Relaxed structures: Ca3FeN3

Films of Ca3FeN3 with (001) faces were cut to different thicknesses. Each has the bulk's composition, and bare surfaces. Indices refer to the conventional cell of the ordered crystal (Cmcm). The in-plane lattice was held at the bulk's, and all atoms relaxed.

The (001) surface of Ca3FeN3 (Cmcm), 5.0 Å film, spin-polarized, relaxed in PBEsol:
14
Lattice="6.4849 0 0 -1.1342 6.385 0 0 0 15.4773" pbc="T T F"
Ca -0.36 5.736 6.43
N 2.607 1.121 6.544
Ca 0.594 2.548 6.544
N 4.703 3.622 6.544
Ca 2.946 5.354 6.544
Fe 4.165 1.944 6.6
N 5.503 0.823 6.675
N -0.152 5.562 8.802
Ca 2.405 1.031 8.934
N 0.648 2.763 8.933
Ca 4.757 3.837 8.934
Fe 1.186 4.441 8.877
N 2.743 5.264 8.933
Ca 5.711 0.649 9.047

The (001) surface of Ca3FeN3 (Cmcm), 7.4 Å film, spin-polarized, relaxed in PBEsol:
21
Lattice="6.4849 0 0 -1.1342 6.385 0 0 0 17.9546" pbc="T T F"
N 2.627 1.122 6.524
Fe 4.182 1.93 6.539
Ca 0.619 2.534 6.536
N 4.706 3.603 6.524
Ca 2.964 5.333 6.536
Ca -0.342 5.721 6.496
N 5.515 0.813 6.563
Ca 5.647 0.703 8.977
Ca 2.464 1.054 8.977
N 0.632 2.753 8.977
Ca 4.744 3.775 8.977
Fe 1.177 4.448 8.977
N 2.751 5.281 8.977
N -0.185 5.59 8.977
N 5.515 0.813 11.391
N 2.627 1.122 11.431
Fe 4.182 1.93 11.415
Ca 0.619 2.534 11.419
N 4.706 3.603 11.431
Ca 2.964 5.333 11.419
Ca -0.342 5.721 11.459

The (001) surface of Ca3FeN3 (Cmcm), 9.9 Å film, spin-polarized, relaxed in PBEsol:
28
Lattice="6.4849 0 0 -1.1342 6.385 0 0 0 20.4319" pbc="T T F"
N 2.608 1.14 6.529
Ca 0.597 2.55 6.531
N 4.685 3.618 6.529
Ca 2.945 5.351 6.531
Ca -0.364 5.74 6.485
N 5.494 0.83 6.594
Fe 4.162 1.947 6.572
N -0.202 5.604 8.918
Ca 5.636 0.711 9.016
Ca 2.435 1.069 8.977
N 0.632 2.782 8.958
Ca 4.724 3.801 8.977
Fe 1.156 4.466 8.952
N 2.723 5.276 8.958
Ca -0.285 5.674 11.415
N 5.553 0.781 11.514
N 2.628 1.109 11.474
Fe 4.195 1.919 11.48
Ca 0.627 2.585 11.455
N 4.719 3.604 11.474
Ca 2.916 5.316 11.455
N -0.143 5.555 13.838
Ca 5.715 0.645 13.947
Ca 2.406 1.034 13.901
N 0.666 2.767 13.903
Ca 4.753 3.835 13.901
Fe 1.189 4.438 13.86
N 2.743 5.245 13.903

The (001) surface of Ca3FeN3 (Cmcm), 12.4 Å film, spin-polarized, relaxed in PBEsol:
35
Lattice="6.4849 0 0 -1.1342 6.385 0 0 0 22.9093" pbc="T T F"
N 2.621 1.129 6.527
Ca 0.611 2.539 6.53
N 4.698 3.607 6.527
Ca 2.957 5.339 6.53
Ca -0.35 5.728 6.487
N 5.508 0.819 6.584
Fe 4.175 1.935 6.564
N -0.188 5.592 8.932
Ca 5.649 0.7 9.006
Ca 2.445 1.058 8.976
N 0.645 2.771 8.959
Ca 4.736 3.793 8.976
Fe 1.168 4.456 8.97
N 2.735 5.265 8.959
N 5.56 0.775 11.455
N 2.641 1.102 11.455
Fe 4.201 1.914 11.455
Ca 0.629 2.571 11.455
N 4.727 3.592 11.455
Ca 2.929 5.316 11.455
Ca -0.287 5.675 11.455
Ca 5.649 0.7 13.903
Ca 2.445 1.058 13.933
Ca 4.736 3.793 13.933
Fe 1.168 4.456 13.94
N 0.645 2.771 13.951
N 2.735 5.265 13.951
N -0.188 5.592 13.977
N 5.508 0.819 16.326
Fe 4.175 1.935 16.345
N 2.621 1.129 16.382
Ca 0.611 2.539 16.379
N 4.698 3.607 16.382
Ca 2.957 5.339 16.379
Ca -0.35 5.728 16.422
